Relaxed structures: TaRh3

In TaRh3, one Ta atom in 8 was replaced by Sr, Pd or Re. All runs used one cell of 32 atoms, in which the atoms and the lattice relaxed.

Sr substituting for Ta in TaRh3 (Pm-3m), 1 in 8, relaxed in r2SCAN:
{"group": "Pm-3m", "cell": {"a": 7.781}, "sites": [["Rh", "12i", 0, 0.26, 0.26], ["Rh", "12j", 0.252, 0.252, 0.5], ["Sr", "1a", 0, 0, 0], ["Ta", "1b", 0.5, 0.5, 0.5], ["Ta", "3c", 0, 0.5, 0.5], ["Ta", "3d", 0, 0, 0.5]]}

Sr substituting for Ta in TaRh3 (Pm-3m), 1 in 8, relaxed in PBEsol:
{"group": "Pm-3m", "cell": {"a": 7.74}, "sites": [["Rh", "12i", 0, 0.2592, 0.2592], ["Rh", "12j", 0.2519, 0.2519, 0.5], ["Sr", "1a", 0, 0, 0], ["Ta", "1b", 0.5, 0.5, 0.5], ["Ta", "3c", 0, 0.5, 0.5], ["Ta", "3d", 0, 0, 0.5]]}

Sr substituting for Ta in TaRh3 (Pm-3m), 1 in 8, relaxed in r2SCAN+SOC:
{"group": "Pm-3m", "cell": {"a": 7.781}, "sites": [["Rh", "12i", 0, 0.2601, 0.2601], ["Rh", "12j", 0.252, 0.252, 0.5], ["Sr", "1a", 0, 0, 0], ["Ta", "1b", 0.5, 0.5, 0.5], ["Ta", "3c", 0, 0.5, 0.5], ["Ta", "3d", 0, 0, 0.5]]}

Sr substituting for Ta in TaRh3 (Pm-3m), 1 in 8, relaxed in HSE06:
{"group": "Pm-3m", "cell": {"a": 7.748}, "sites": [["Rh", "12i", 0, 0.2597, 0.2597], ["Rh", "12j", 0.2519, 0.2519, 0.5], ["Sr", "1a", 0, 0, 0], ["Ta", "1b", 0.5, 0.5, 0.5], ["Ta", "3c", 0, 0.5, 0.5], ["Ta", "3d", 0, 0, 0.5]]}

Pd substituting for Ta in TaRh3 (Pm-3m), 1 in 8, relaxed in r2SCAN:
{"group": "Pm-3m", "cell": {"a": 7.723}, "sites": [["Pd", "1a", 0, 0, 0], ["Rh", "12i", 0, 0.2511, 0.2511], ["Rh", "12j", 0.2503, 0.2503, 0.5], ["Ta", "1b", 0.5, 0.5, 0.5], ["Ta", "3c", 0, 0.5, 0.5], ["Ta", "3d", 0, 0, 0.5]]}

Pd substituting for Ta in TaRh3 (Pm-3m), 1 in 8, relaxed in PBEsol:
{"group": "Pm-3m", "cell": {"a": 7.686}, "sites": [["Pd", "1a", 0, 0, 0], ["Rh", "12i", 0, 0.2506, 0.2506], ["Rh", "12j", 0.2502, 0.2502, 0.5], ["Ta", "1b", 0.5, 0.5, 0.5], ["Ta", "3c", 0, 0.5, 0.5], ["Ta", "3d", 0, 0, 0.5]]}

Pd substituting for Ta in TaRh3 (Pm-3m), 1 in 8, relaxed in r2SCAN+SOC:
{"group": "Pm-3m", "cell": {"a": 7.722}, "sites": [["Pd", "1a", 0, 0, 0], ["Rh", "12i", 0, 0.2511, 0.2511], ["Rh", "12j", 0.2503, 0.2503, 0.5], ["Ta", "1b", 0.5, 0.5, 0.5], ["Ta", "3c", 0, 0.5, 0.5], ["Ta", "3d", 0, 0, 0.5]]}

Pd substituting for Ta in TaRh3 (Pm-3m), 1 in 8, relaxed in HSE06:
{"group": "Pm-3m", "cell": {"a": 7.691}, "sites": [["Pd", "1a", 0, 0, 0], ["Rh", "12i", 0, 0.2514, 0.2514], ["Rh", "12j", 0.2502, 0.2502, 0.5], ["Ta", "1b", 0.5, 0.5, 0.5], ["Ta", "3c", 0, 0.5, 0.5], ["Ta", "3d", 0, 0, 0.5]]}

Re substituting for Ta in TaRh3 (Pm-3m), 1 in 8, relaxed in r2SCAN:
{"group": "Pm-3m", "cell": {"a": 7.716}, "sites": [["Re", "1a", 0, 0, 0], ["Rh", "12i", 0, 0.2467, 0.2467], ["Rh", "12j", 0.2493, 0.2493, 0.5], ["Ta", "1b", 0.5, 0.5, 0.5], ["Ta", "3c", 0, 0.5, 0.5], ["Ta", "3d", 0, 0, 0.5]]}

Re substituting for Ta in TaRh3 (Pm-3m), 1 in 8, relaxed in PBEsol:
{"group": "Pm-3m", "cell": {"a": 7.681}, "sites": [["Re", "1a", 0, 0, 0], ["Rh", "12i", 0, 0.2468, 0.2468], ["Rh", "12j", 0.2494, 0.2494, 0.5], ["Ta", "1b", 0.5, 0.5, 0.5], ["Ta", "3c", 0, 0.5, 0.5], ["Ta", "3d", 0, 0, 0.5]]}

Re substituting for Ta in TaRh3 (Pm-3m), 1 in 8, relaxed in r2SCAN+SOC:
{"group": "Pm-3m", "cell": {"a": 7.716}, "sites": [["Re", "1a", 0, 0, 0], ["Rh", "12i", 0, 0.2468, 0.2468], ["Rh", "12j", 0.2494, 0.2494, 0.5], ["Ta", "1b", 0.5, 0.5, 0.5], ["Ta", "3c", 0, 0.5, 0.5], ["Ta", "3d", 0, 0, 0.5]]}

Re substituting for Ta in TaRh3 (Pm-3m), 1 in 8, relaxed in HSE06:
{"group": "Pm-3m", "cell": {"a": 7.683}, "sites": [["Re", "1a", 0, 0, 0], ["Rh", "12i", 0, 0.2465, 0.2465], ["Rh", "12j", 0.2493, 0.2493, 0.5], ["Ta", "1b", 0.5, 0.5, 0.5], ["Ta", "3c", 0, 0.5, 0.5], ["Ta", "3d", 0, 0, 0.5]]}
